Relaxed structures: K2PuCl6

Films of K2PuCl6 were cut with (001) or (110) faces. Each has the bulk's composition, and bare surfaces. The in-plane lattice was held at the bulk's, and all atoms relaxed.

The (001) surface of K2PuCl6 (C2/m), 12.0 Å film, spin-polarized, relaxed in PBEsol (doubtful: the cells may differ in a second way, such as a distortion that only some of them made, so their differences needn't come from the stated change):
18
Lattice="7.253 -0.0001 0 -3.5321 6.2259 0 0 0 22.4434" pbc="T T F"
Cl 1.597 2.897 6.673
Cl -0.226 6.111 6.673
K 0.191 0.108 7.243
Cl 5.224 2.964 7.246
Pu 0.029 4.131 8.252
Cl 2.035 5.269 9.39
K 3.545 2.011 9.778
Cl 0.258 2.192 9.939
Cl -1.518 5.322 9.939
Cl 5.005 0.771 12.505
Cl 3.229 3.901 12.505
K -0.058 4.082 12.665
Cl 1.452 0.824 13.053
Pu 3.458 1.962 14.192
Cl -1.737 3.129 15.197
K 3.296 5.985 15.201
Cl 1.89 3.196 15.77
Cl 0.181 6.209 15.77
